Relaxed structures: Si3C

In Si3C, one C atom in 8 was replaced by N, O or P. All runs used one cell of 32 atoms, in which the atoms and the lattice relaxed.

Si3C (P-6m2), relaxed in BEEF-vdW (VASP):
{"group": "P-6m2", "cell": {"a": 3.444, "c": 11.974}, "sites": [["C", "2g", 0, 0, 0.4307], ["Si", "2g", 0, 0, 0.0972], ["Si", "2h", "1/3", "2/3", 0.1832], ["Si", "2h", "1/3", "2/3", 0.3804]]}

Si3C (P-6m2), relaxed in LDA (our DFT code):
{"group": "P-6m2", "cell": {"a": 3.364, "c": 11.949}, "sites": [["C", "2g", 0, 0, 0.4317], ["Si", "2g", 0, 0, 0.0963], ["Si", "2i", "2/3", "1/3", 0.186], ["Si", "2i", "2/3", "1/3", 0.3811]]}

Si3C (P-6m2), relaxed in HSE06 (our DFT code):
{"group": "P-6m2", "cell": {"a": 3.411, "c": 11.964}, "sites": [["C", "2g", 0, 0, 0.4313], ["Si", "2g", 0, 0, 0.097], ["Si", "2h", "1/3", "2/3", 0.1829], ["Si", "2h", "1/3", "2/3", 0.3792]]}

N substituting for C in Si3C (P-6m2), 1 in 8, relaxed in r2SCAN (our DFT code):
{"group": "P3m1", "cell": {"a": 6.884, "c": 11.868}, "sites": [["C", "1a", 0, 0, 0.5655], ["C", "3d", 0.5004, 0.0007, 0.4315], ["C", "3d", 0.5004, 0.0009, 0.5701], ["N", "1a", 0, 0, 0.4281], ["Si", "1a", 0, 0, 0.0989], ["Si", "1a", 0, 0, 0.9034], ["Si", "1c", "2/3", "1/3", 0.1802], ["Si", "1c", "2/3", "1/3", 0.3778], ["Si", "1c", "2/3", "1/3", 0.6226], ["Si", "1c", "2/3", "1/3", 0.82], ["Si", "3d", 0.0037, 0.5019, 0.098], ["Si", "3d", 0.0041, 0.502, 0.9019], ["Si", "3d", 0.1653, 0.3305, 0.8141], ["Si", "3d", 0.1661, 0.3322, 0.1863], ["Si", "3d", 0.1662, 0.3324, 0.6147], ["Si", "3d", 0.169, 0.338, 0.3845]]}

N substituting for C in Si3C (P-6m2), 1 in 8, relaxed in PBEsol (VASP):
{"group": "P3m1", "cell": {"a": 6.834, "c": 11.896}, "sites": [["C", "1a", 0, 0, 0.5636], ["C", "3d", 0.5006, 0.0013, 0.5695], ["C", "3d", 0.5007, 0.0014, 0.4324], ["N", "1a", 0, 0, 0.4285], ["Si", "1a", 0, 0, 0.0997], ["Si", "1a", 0, 0, 0.9052], ["Si", "1c", "2/3", "1/3", 0.1829], ["Si", "1c", "2/3", "1/3", 0.3805], ["Si", "1c", "2/3", "1/3", 0.6204], ["Si", "1c", "2/3", "1/3", 0.8175], ["Si", "3d", 0.0037, 0.5019, 0.0972], ["Si", "3d", 0.0051, 0.5025, 0.9018], ["Si", "3d", 0.1644, 0.3287, 0.8115], ["Si", "3d", 0.1661, 0.3322, 0.6128], ["Si", "3d", 0.1667, 0.3334, 0.1889], ["Si", "3d", 0.169, 0.3381, 0.3863]]}

N substituting for C in Si3C (P-6m2), 1 in 8, relaxed in BEEF-vdW (VASP):
{"group": "P3m1", "cell": {"a": 6.922, "c": 11.885}, "sites": [["C", "1a", 0, 0, 0.5659], ["C", "3d", 0.5, 0, 0.4316], ["C", "3d", 0.5002, 0.0004, 0.5699], ["N", "1a", 0, 0, 0.4284], ["Si", "1a", 0, 0, 0.0993], ["Si", "1a", 0, 0, 0.9035], ["Si", "1c", "2/3", "1/3", 0.1801], ["Si", "1c", "2/3", "1/3", 0.378], ["Si", "1c", "2/3", "1/3", 0.6222], ["Si", "1c", "2/3", "1/3", 0.8199], ["Si", "3d", 0.0033, 0.5017, 0.098], ["Si", "3d", 0.0037, 0.5019, 0.9017], ["Si", "3d", 0.1653, 0.3305, 0.8146], ["Si", "3d", 0.1662, 0.3324, 0.615], ["Si", "3d", 0.1664, 0.3327, 0.1858], ["Si", "3d", 0.1698, 0.3396, 0.3842]]}

N substituting for C in Si3C (P-6m2), 1 in 8, relaxed in LDA (our DFT code):
{"group": "P3m1", "cell": {"a": 6.784, "c": 11.83}, "sites": [["C", "1a", 0, 0, 0.5631], ["C", "3d", 0.5006, 0.0013, 0.5693], ["C", "3d", 0.5007, 0.0014, 0.4326], ["N", "1a", 0, 0, 0.429], ["Si", "1a", 0, 0, 0.0993], ["Si", "1a", 0, 0, 0.9049], ["Si", "1c", "2/3", "1/3", 0.183], ["Si", "1c", "2/3", "1/3", 0.3803], ["Si", "1c", "2/3", "1/3", 0.6206], ["Si", "1c", "2/3", "1/3", 0.8175], ["Si", "3d", 0.0037, 0.5019, 0.0973], ["Si", "3d", 0.0049, 0.5024, 0.902], ["Si", "3d", 0.1645, 0.329, 0.8116], ["Si", "3d", 0.1661, 0.3322, 0.6131], ["Si", "3d", 0.1666, 0.3332, 0.1889], ["Si", "3d", 0.169, 0.338, 0.386]]}

N substituting for C in Si3C (P-6m2), 1 in 8, relaxed in HSE06 (our DFT code):
{"group": "P3m1", "cell": {"a": 6.859, "c": 11.864}, "sites": [["C", "1a", 0, 0, 0.564], ["C", "3d", 0.0001, 0.5, 0.5695], ["C", "3d", 0.0005, 0.5002, 0.4323], ["N", "1a", 0, 0, 0.4287], ["Si", "1a", 0, 0, 0.0995], ["Si", "1a", 0, 0, 0.9045], ["Si", "1c", "2/3", "1/3", 0.18], ["Si", "1c", "2/3", "1/3", 0.3778], ["Si", "1c", "2/3", "1/3", 0.6227], ["Si", "1c", "2/3", "1/3", 0.8201], ["Si", "3d", 0.0038, 0.5019, 0.0976], ["Si", "3d", 0.0045, 0.5022, 0.9019], ["Si", "3d", 0.1648, 0.3297, 0.8142], ["Si", "3d", 0.166, 0.3321, 0.615], ["Si", "3d", 0.1666, 0.3331, 0.1863], ["Si", "3d", 0.1693, 0.3386, 0.3841]]}

O substituting for C in Si3C (P-6m2), 1 in 8, relaxed in r2SCAN (our DFT code):
{"group": "P3m1", "cell": {"a": 6.974, "c": 11.889}, "sites": [["C", "1a", 0, 0, 0.5604], ["C", "3d", 0.0039, 0.502, 0.5722], ["C", "3d", 0.5003, 0.0006, 0.4355], ["O", "1a", 0, 0, 0.4435], ["Si", "1a", 0, 0, 0.1053], ["Si", "1a", 0, 0, 0.9074], ["Si", "1c", "2/3", "1/3", 0.1845], ["Si", "1c", "2/3", "1/3", 0.384], ["Si", "1c", "2/3", "1/3", 0.6197], ["Si", "1c", "2/3", "1/3", 0.817], ["Si", "3d", 0.165, 0.33, 0.8187], ["Si", "3d", 0.1672, 0.3344, 0.6201], ["Si", "3d", 0.1698, 0.3396, 0.1799], ["Si", "3d", 0.2094, 0.4188, 0.3698], ["Si", "3d", 0.5001, 0.0002, 0.9007], ["Si", "3d", 0.502, 0.0039, 0.0958]]}

O substituting for C in Si3C (P-6m2), 1 in 8, relaxed in PBEsol (VASP):
{"group": "P3m1", "cell": {"a": 6.918, "c": 11.874}, "sites": [["C", "1a", 0, 0, 0.561], ["C", "3d", 0.0038, 0.5019, 0.4356], ["C", "3d", 0.0048, 0.5024, 0.5713], ["O", "1a", 0, 0, 0.439], ["Si", "1a", 0, 0, 0.1077], ["Si", "1a", 0, 0, 0.9105], ["Si", "1c", "2/3", "1/3", 0.1869], ["Si", "1c", "2/3", "1/3", 0.3864], ["Si", "1c", "2/3", "1/3", 0.6163], ["Si", "1c", "2/3", "1/3", 0.8136], ["Si", "3d", 0.0005, 0.5002, 0.8996], ["Si", "3d", 0.1632, 0.3264, 0.8159], ["Si", "3d", 0.167, 0.334, 0.617], ["Si", "3d", 0.1716, 0.3433, 0.183], ["Si", "3d", 0.1969, 0.3937, 0.3759], ["Si", "3d", 0.5025, 0.0049, 0.0946]]}

O substituting for C in Si3C (P-6m2), 1 in 8, relaxed in BEEF-vdW (VASP):
{"group": "P3m1", "cell": {"a": 7.007, "c": 11.906}, "sites": [["C", "1a", 0, 0, 0.5607], ["C", "3d", 0, 0.5, 0.4355], ["C", "3d", 0.0042, 0.5021, 0.5721], ["O", "1a", 0, 0, 0.4426], ["Si", "1a", 0, 0, 0.1063], ["Si", "1a", 0, 0, 0.9078], ["Si", "1c", "2/3", "1/3", 0.1841], ["Si", "1c", "2/3", "1/3", 0.384], ["Si", "1c", "2/3", "1/3", 0.6196], ["Si", "1c", "2/3", "1/3", 0.8172], ["Si", "3d", 0.1648, 0.3296, 0.819], ["Si", "3d", 0.1672, 0.3344, 0.62], ["Si", "3d", 0.1702, 0.3404, 0.1797], ["Si", "3d", 0.2086, 0.4173, 0.3701], ["Si", "3d", 0.5, 0.0001, 0.9005], ["Si", "3d", 0.502, 0.004, 0.0958]]}

O substituting for C in Si3C (P-6m2), 1 in 8, relaxed in LDA (our DFT code):
{"group": "P3m1", "cell": {"a": 6.867, "c": 11.803}, "sites": [["C", "1a", 0, 0, 0.5608], ["C", "3d", 0.005, 0.5025, 0.4355], ["C", "3d", 0.0052, 0.5026, 0.571], ["O", "1a", 0, 0, 0.4394], ["Si", "1a", 0, 0, 0.1073], ["Si", "1a", 0, 0, 0.9102], ["Si", "1c", "2/3", "1/3", 0.187], ["Si", "1c", "2/3", "1/3", 0.3864], ["Si", "1c", "2/3", "1/3", 0.6159], ["Si", "1c", "2/3", "1/3", 0.8133], ["Si", "3d", 0.0003, 0.5001, 0.8997], ["Si", "3d", 0.1633, 0.3267, 0.8158], ["Si", "3d", 0.1671, 0.3342, 0.6169], ["Si", "3d", 0.1715, 0.3429, 0.1833], ["Si", "3d", 0.1951, 0.3902, 0.3764], ["Si", "3d", 0.5024, 0.0047, 0.0947]]}

O substituting for C in Si3C (P-6m2), 1 in 8, relaxed in HSE06 (our DFT code):
{"group": "P3m1", "cell": {"a": 6.942, "c": 11.882}, "sites": [["C", "1a", 0, 0, 0.5598], ["C", "3d", 0.0029, 0.5014, 0.5718], ["C", "3d", 0.5008, 0.0015, 0.436], ["O", "1a", 0, 0, 0.4429], ["Si", "1a", 0, 0, 0.106], ["Si", "1a", 0, 0, 0.9084], ["Si", "1c", "2/3", "1/3", 0.1844], ["Si", "1c", "2/3", "1/3", 0.3838], ["Si", "1c", "2/3", "1/3", 0.6201], ["Si", "1c", "2/3", "1/3", 0.8172], ["Si", "3d", 0.0006, 0.5003, 0.9006], ["Si", "3d", 0.1645, 0.3289, 0.818], ["Si", "3d", 0.1667, 0.3335, 0.6192], ["Si", "3d", 0.1701, 0.3402, 0.1807], ["Si", "3d", 0.2087, 0.4173, 0.3707], ["Si", "3d", 0.5018, 0.0036, 0.0955]]}

P substituting for C in Si3C (P-6m2), 1 in 8, relaxed in r2SCAN (our DFT code):
{"group": "P3m1", "cell": {"a": 7.006, "c": 11.885}, "sites": [["C", "1a", 0, 0, 0.5855], ["C", "3d", 0.02, 0.51, 0.5689], ["C", "3d", 0.023, 0.5115, 0.4313], ["P", "1a", 0, 0, 0.4279], ["Si", "1a", 0, 0, 0.1035], ["Si", "1a", 0, 0, 0.9048], ["Si", "1c", "2/3", "1/3", 0.1931], ["Si", "1c", "2/3", "1/3", 0.395], ["Si", "1c", "2/3", "1/3", 0.6016], ["Si", "1c", "2/3", "1/3", 0.8044], ["Si", "3d", 0.168, 0.3361, 0.8234], ["Si", "3d", 0.1715, 0.3429, 0.176], ["Si", "3d", 0.1733, 0.3466, 0.6258], ["Si", "3d", 0.1892, 0.3783, 0.3728], ["Si", "3d", 0.5057, 0.0114, 0.9007], ["Si", "3d", 0.5064, 0.0128, 0.096]]}

P substituting for C in Si3C (P-6m2), 1 in 8, relaxed in PBEsol (VASP):
{"group": "P3m1", "cell": {"a": 6.965, "c": 11.897}, "sites": [["C", "1a", 0, 0, 0.5847], ["C", "3d", 0.0172, 0.5086, 0.5684], ["C", "3d", 0.0191, 0.5095, 0.4325], ["P", "1a", 0, 0, 0.4268], ["Si", "1a", 0, 0, 0.1052], ["Si", "1a", 0, 0, 0.9066], ["Si", "1c", "2/3", "1/3", 0.1952], ["Si", "1c", "2/3", "1/3", 0.3953], ["Si", "1c", "2/3", "1/3", 0.6024], ["Si", "1c", "2/3", "1/3", 0.803], ["Si", "3d", 0.1675, 0.3349, 0.8211], ["Si", "3d", 0.172, 0.344, 0.6234], ["Si", "3d", 0.1726, 0.3452, 0.178], ["Si", "3d", 0.1895, 0.3791, 0.3746], ["Si", "3d", 0.5057, 0.0113, 0.9005], ["Si", "3d", 0.5072, 0.0144, 0.0951]]}

P substituting for C in Si3C (P-6m2), 1 in 8, relaxed in BEEF-vdW (VASP):
{"group": "P3m1", "cell": {"a": 7.037, "c": 11.904}, "sites": [["C", "1a", 0, 0, 0.5853], ["C", "3d", 0.0196, 0.5098, 0.5688], ["C", "3d", 0.0228, 0.5114, 0.4315], ["P", "1a", 0, 0, 0.4274], ["Si", "1a", 0, 0, 0.1041], ["Si", "1a", 0, 0, 0.905], ["Si", "1c", "2/3", "1/3", 0.1925], ["Si", "1c", "2/3", "1/3", 0.3946], ["Si", "1c", "2/3", "1/3", 0.602], ["Si", "1c", "2/3", "1/3", 0.8049], ["Si", "3d", 0.1678, 0.3356, 0.8234], ["Si", "3d", 0.1716, 0.3432, 0.1761], ["Si", "3d", 0.173, 0.346, 0.6255], ["Si", "3d", 0.1893, 0.3786, 0.3731], ["Si", "3d", 0.5054, 0.0109, 0.9004], ["Si", "3d", 0.5062, 0.0124, 0.096]]}

P substituting for C in Si3C (P-6m2), 1 in 8, relaxed in LDA (our DFT code):
{"group": "P3m1", "cell": {"a": 6.918, "c": 11.826}, "sites": [["C", "1a", 0, 0, 0.5848], ["C", "3d", 0.0182, 0.5091, 0.5681], ["C", "3d", 0.0204, 0.5102, 0.4327], ["P", "1a", 0, 0, 0.4272], ["Si", "1a", 0, 0, 0.1047], ["Si", "1a", 0, 0, 0.9061], ["Si", "1c", "2/3", "1/3", 0.1953], ["Si", "1c", "2/3", "1/3", 0.3955], ["Si", "1c", "2/3", "1/3", 0.6021], ["Si", "1c", "2/3", "1/3", 0.8028], ["Si", "3d", 0.1677, 0.3354, 0.8212], ["Si", "3d", 0.1721, 0.3442, 0.6236], ["Si", "3d", 0.1724, 0.3447, 0.1779], ["Si", "3d", 0.1894, 0.3789, 0.3744], ["Si", "3d", 0.5058, 0.0116, 0.9006], ["Si", "3d", 0.5072, 0.0144, 0.0953]]}

P substituting for C in Si3C (P-6m2), 1 in 8, relaxed in HSE06 (our DFT code):
{"group": "P3m1", "cell": {"a": 6.98, "c": 11.876}, "sites": [["C", "1a", 0, 0, 0.5853], ["C", "3d", 0.0188, 0.5094, 0.5684], ["C", "3d", 0.0216, 0.5108, 0.4318], ["P", "1a", 0, 0, 0.4281], ["Si", "1a", 0, 0, 0.1042], ["Si", "1a", 0, 0, 0.9054], ["Si", "1c", "2/3", "1/3", 0.1937], ["Si", "1c", "2/3", "1/3", 0.3952], ["Si", "1c", "2/3", "1/3", 0.6014], ["Si", "1c", "2/3", "1/3", 0.8038], ["Si", "3d", 0.1679, 0.3358, 0.8229], ["Si", "3d", 0.1719, 0.3438, 0.1764], ["Si", "3d", 0.173, 0.346, 0.6251], ["Si", "3d", 0.1895, 0.379, 0.3733], ["Si", "3d", 0.5058, 0.0117, 0.9006], ["Si", "3d", 0.5067, 0.0134, 0.0957]]}
